Relaxed structures: As3SeS2Cl3

The Cl and Se atoms of As3SeS2Cl3 were arranged in different patterns on the sites that they share. All patterns used one cell of 18 atoms with 8 of these sites, and the atoms and the lattice relaxed.

As3SeS2Cl3 (R3), relaxed in r2SCAN+D3(BJ):
{"group": "R3", "cell": {"a": 6.292, "c": 18.077}, "sites": [["As", "9b", 0, 0.6629, 0.3304], ["Cl", "9b", 0.0015, 0.3304, 0.4243], ["S", "3a", 0, 0, 0.5912], ["S", "3a", 0, 0, 0.9243], ["Se", "3a", 0, 0, 0.2487]]}

As3SeS2Cl3 (P1), P1 order with 40% unlike pairs, relaxed in rVV10:
18
Lattice="-0.0303 6.5775 0.0101 5.7086 -3.315 -0.0203 -1.8792 3.278 -11.448" pbc="T T T"
As -1.784 3.337 -11.389
S 3.94 2.064 -10.15
S -0.012 2.325 -10.088
Se 1.865 5.436 -10.002
Cl 2.096 0.988 -7.256
Cl 3.693 4.282 -7.245
Cl -0.014 4.568 -7.233
As 3.636 0.07 -5.619
As 2.072 3.355 -5.611
As -0.017 6.344 -5.622
Cl 0.069 2.217 -4.258
S 3.792 2.162 -4.262
S 1.892 5.449 -4.274
Cl -0.029 4.388 -1.753
Cl 3.748 4.379 -1.786
Se 1.939 1.102 -1.699
As 3.598 0.022 -0.054
As 1.812 3.107 -0.065

As3SeS2Cl3 (P1), P1 order with 33% unlike pairs, relaxed in rVV10:
18
Lattice="0.0733 6.648 -0.0173 5.8419 -3.2589 0.073 -2.0549 3.336 -11.3153" pbc="T T T"
As -1.824 3.428 -11.239
S -0.422 2.156 -9.885
S 3.945 2.247 -9.875
Cl 1.745 5.338 -9.799
Cl 2.309 1.098 -7.165
Cl -0.157 4.304 -7.186
Cl 3.74 4.532 -7.15
As 3.915 0.442 -5.645
As 2.262 3.704 -5.577
As 0.182 6.623 -5.47
Cl 0.091 1.932 -4.181
S 4.011 2.481 -4.237
S 1.902 5.601 -4.185
Se -0.157 4.28 -1.664
Cl 3.838 4.551 -1.675
Se 1.977 0.996 -1.584
As 3.84 0.057 -0.154
As 1.605 3.396 0.006

As3SeS2Cl3 (P1), P1 order with 33% unlike pairs, relaxed in r2SCAN+D3(BJ):
18
Lattice="0.1741 6.6439 -0.0464 5.8066 -3.168 0.1562 -2.1408 3.3531 -11.4338" pbc="T T T"
As -1.862 3.65 -11.4
S -0.519 8.888 -10.108
S 3.968 2.417 -9.929
Cl 1.677 5.186 -9.913
Cl -0.199 4.209 -7.225
Cl 2.376 1.168 -7.115
Cl 3.673 4.6 -7.096
As 3.941 0.625 -5.64
As 2.322 3.782 -5.527
As 0.287 6.61 -5.475
S 4.029 2.637 -4.263
Cl 0.143 1.798 -4.196
S 1.89 5.587 -4.17
Cl 3.753 4.554 -1.904
Se -0.182 4.235 -1.639
Se 2.066 1.059 -1.515
As 3.839 0.147 -0.097
As 1.59 3.542 -0.052
